Relaxed structures: ZrTiCo2Si4

Biaxial strain was applied to ZrTiCo2Si4 in the (100) plane. Positive strain is tensile. Indices refer to the conventional cell of the ordered crystal (Pm). The atoms and the rest of the lattice relaxed, so that the only stress is the imposed one.

ZrTiCo2Si4 (Pm), relaxed in PBEsol (VASP):
{"group": "Pm", "cell": {"a": 5.005, "b": 3.756, "c": 5.651, "beta": 90.9}, "sites": [["Co", "1a", 0.6315, 0, 0.3468], ["Co", "1b", 0.1458, 0.5, 0.1572], ["Si", "1a", 0.1535, 0, 0.3978], ["Si", "1a", 0.3539, 0, 0.9929], ["Si", "1b", 0.6378, 0.5, 0.1079], ["Si", "1b", 0.8544, 0.5, 0.4975], ["Ti", "1b", 0.3625, 0.5, 0.6666], ["Zr", "1a", 0.8606, 0, 0.8335]]}

ZrTiCo2Si4 (Pm), relaxed in r2SCAN (VASP):
{"group": "Pm", "cell": {"a": 5.014, "b": 3.755, "c": 5.706, "beta": 90.92}, "sites": [["Co", "1a", 0.6302, 0, 0.3452], ["Co", "1b", 0.1448, 0.5, 0.1587], ["Si", "1a", 0.1544, 0, 0.3982], ["Si", "1a", 0.3537, 0, 0.9976], ["Si", "1b", 0.6381, 0.5, 0.1075], ["Si", "1b", 0.8549, 0.5, 0.493], ["Ti", "1b", 0.3631, 0.5, 0.6694], ["Zr", "1a", 0.8608, 0, 0.8305]]}

ZrTiCo2Si4 (Pm), +1% biaxial strain in the (100) plane, relaxed in PBEsol (VASP):
{"group": "Pm", "cell": {"a": 4.965, "b": 3.794, "c": 5.707, "beta": 90.89}, "sites": [["Co", "1a", 0.6333, 0, 0.3446], ["Co", "1b", 0.1445, 0.5, 0.1587], ["Si", "1a", 0.1542, 0, 0.3983], ["Si", "1a", 0.353, 0, 0.9948], ["Si", "1b", 0.64, 0.5, 0.107], ["Si", "1b", 0.8534, 0.5, 0.4975], ["Ti", "1b", 0.3621, 0.5, 0.6684], ["Zr", "1a", 0.8596, 0, 0.8307]]}

ZrTiCo2Si4 (Pm), +2% biaxial strain in the (100) plane, relaxed in PBEsol (VASP):
{"group": "Pm", "cell": {"a": 4.928, "b": 3.831, "c": 5.764, "beta": 90.99}, "sites": [["Co", "1a", 0.634, 0, 0.3425], ["Co", "1b", 0.1441, 0.5, 0.1605], ["Si", "1a", 0.1542, 0, 0.399], ["Si", "1a", 0.3525, 0, 0.9967], ["Si", "1b", 0.6427, 0.5, 0.1056], ["Si", "1b", 0.8522, 0.5, 0.4972], ["Ti", "1b", 0.3615, 0.5, 0.6706], ["Zr", "1a", 0.859, 0, 0.8279]]}

ZrTiCo2Si4 (Pm), +3% biaxial strain in the (100) plane, relaxed in PBEsol (VASP):
{"group": "Pm", "cell": {"a": 4.89, "b": 3.869, "c": 5.82, "beta": 90.99}, "sites": [["Co", "1a", 0.6352, 0, 0.3404], ["Co", "1b", 0.143, 0.5, 0.1622], ["Si", "1a", 0.155, 0, 0.4002], ["Si", "1a", 0.3515, 0, 0.9989], ["Si", "1b", 0.6444, 0.5, 0.1041], ["Si", "1b", 0.8513, 0.5, 0.4966], ["Ti", "1b", 0.3615, 0.5, 0.6729], ["Zr", "1a", 0.8581, 0, 0.8248]]}

ZrTiCo2Si4 (Pm), +3% biaxial strain in the (100) plane, relaxed in r2SCAN (VASP):
{"group": "Pm", "cell": {"a": 4.896, "b": 3.867, "c": 5.878, "beta": 90.97}, "sites": [["Co", "1a", 0.634, 0, 0.3389], ["Co", "1b", 0.141, 0.5, 0.1633], ["Si", "1a", 0.1559, 0, 0.4006], ["Si", "1a", 0.3514, 0, 0.0034], ["Si", "1b", 0.6443, 0.5, 0.1037], ["Si", "1b", 0.8519, 0.5, 0.4922], ["Ti", "1b", 0.3627, 0.5, 0.676], ["Zr", "1a", 0.8588, 0, 0.8218]]}

ZrTiCo2Si4 (Pm), +3% biaxial strain in the (100) plane, other dimensions held, relaxed in PBEsol (VASP):
{"group": "Pm", "cell": {"a": 5.005, "b": 3.869, "c": 5.82, "beta": 90.92}, "sites": [["Co", "1a", 0.6347, 0, 0.3414], ["Co", "1b", 0.1454, 0.5, 0.1617], ["Si", "1a", 0.1554, 0, 0.398], ["Si", "1a", 0.3518, 0, 0.9972], ["Si", "1b", 0.642, 0.5, 0.1068], ["Si", "1b", 0.8517, 0.5, 0.4964], ["Ti", "1b", 0.3606, 0.5, 0.6698], ["Zr", "1a", 0.8583, 0, 0.8286]]}
